Crystal record: Sr5Co2CrO10 (Cm)

The starting structure is that of Sr5Ni2BiO10 (I4/mmm), with Bi replaced by Cr, and Ni replaced by Co.

Method
VASP relaxed the atoms and the lattice in PBE+U, with PBE PAW potentials (O, Cr_pv, Co, Sr_sv), a 520 eV cutoff, Gaussian smearing of 0.05 eV, U = 3.7 eV on Cr d, U = 3.32 eV on Co d and 4×4×4 k-points along the computed cell's own vectors. The spins are collinear and spin–orbit coupling is left out, so no moment has an orbital part. An atom's moment is the part within a sphere round it, so the atoms' moments needn't add up to the cell's. In a test, such moments on V to Ni lay typically 0.2 to 0.4 μB from measured ordered moments. In a test, a search of spin orders like the one below ended with antiparallel spins for three in four known antiferromagnets, and with parallel ones for seven in eight ferromagnets.

Computing times, on virtual CPUs of a shared Intel Xeon server
Method | k-points | Work | Runs | Total CPU time
PBE+U (VASP) | 4×4×4 | 1 cell of 18 atoms, relaxed | 45 | 39 h
A total includes any relaxation, mostly from another method's geometry, and further runs for band edges, spin states, other properties or references, whose cells and meshes can differ.

The PBE+U formation energy is against the pure elements, each relaxed by the same method but with no U on Cr or Co. It includes the fitted corrections of Wang et al. (2021) that the Materials Project uses: −0.687 eV for each O, −1.999 eV for each Cr and −1.638 eV for each Co. In a test on known compounds, such values lay typically 0.05 eV per atom from measured enthalpies, and over 0.18 in one case of ten. It doesn't show whether the crystal is stable against other compounds.

Structure
The crystal is monoclinic, Cm (No. 8), with a = 7.517 Å, b = 7.660 Å, c = 9.766 Å, β = 112.6°. These and the sites are of the conventional cell, and the computed one has 18 atoms.

Element | Site | Position | Spin moment in PBE+U (μB)
O | 4b | 0.2494, 0.2393, 0.5076 | 0.09
O | 2a | 0.4989, 0, 0.4869 | 0.17
O | 2a | 0.9882, 0, 0.4959 | 0.16
O | 2a | 0.8633, 0, 0.7366 | 0.16
O | 2a | 0.1245, 0, 0.2556 | 0.14
O | 2a | 0.4569, 0, 0.8232 | 0.03
O | 2a | 0.6251, 0, 0.1830 | 0.03
O | 4b | 0.2834, 0.1902, 0.9976 | 0.01
Cr | 2a | 0.4316, 0, 0.0002 | −2.00
Co | 2a | 0.2330, 0, 0.4761 | 2.05
Co | 2a | 0.7573, 0, 0.5212 | 2.90
Sr | 2a | 0.9785, 0, 0.9982 | 0.02
Sr | 4b | 0.0968, 0.2529, 0.7067 | 0.00
Sr | 4b | 0.3885, 0.2510, 0.2909 | 0.00

Results
Property | Method and value
Net spin moment of the 18-atom cell | PBE+U gives 4.00 μB
Formation energy | PBE+U gives −2.500 eV/atom
Volume | PBE+U gives 14.42 Å³ per atom

In PBE+U the state given has antiparallel spins that don't cancel, and a gap at the computed k-points. Its spins started with sizes of 4 μB on Cr and 0.6 μB on Co. The crystal was first relaxed from a start with parallel spins, and two other patterns of signs were then tried at that geometry. The lower lay 4 meV per atom of Co or Cr below the first state, so it was relaxed in its turn and was taken further. The first had parallel spins, with a net moment of 6.36 μB for this cell. So small a difference leaves the true order open. The same was done from high starting moments on Co, which ended 156 meV per atom higher, with up to 2.1 μB on Co. While the symmetry was kept, the lowest of these states had partly filled d levels and no gap. So it was relaxed again with no symmetry, which lets the d orbitals fill otherwise. That lowered it by 156 meV per atom, and gave the structure and values here. The orders weren't compared again. Any distortions of under 0.02 Å were then averaged out. The crystal started in the space group I4/mmm and ended in Cm. That change may belong to this one state at 0 K, and need not be seen in a sample.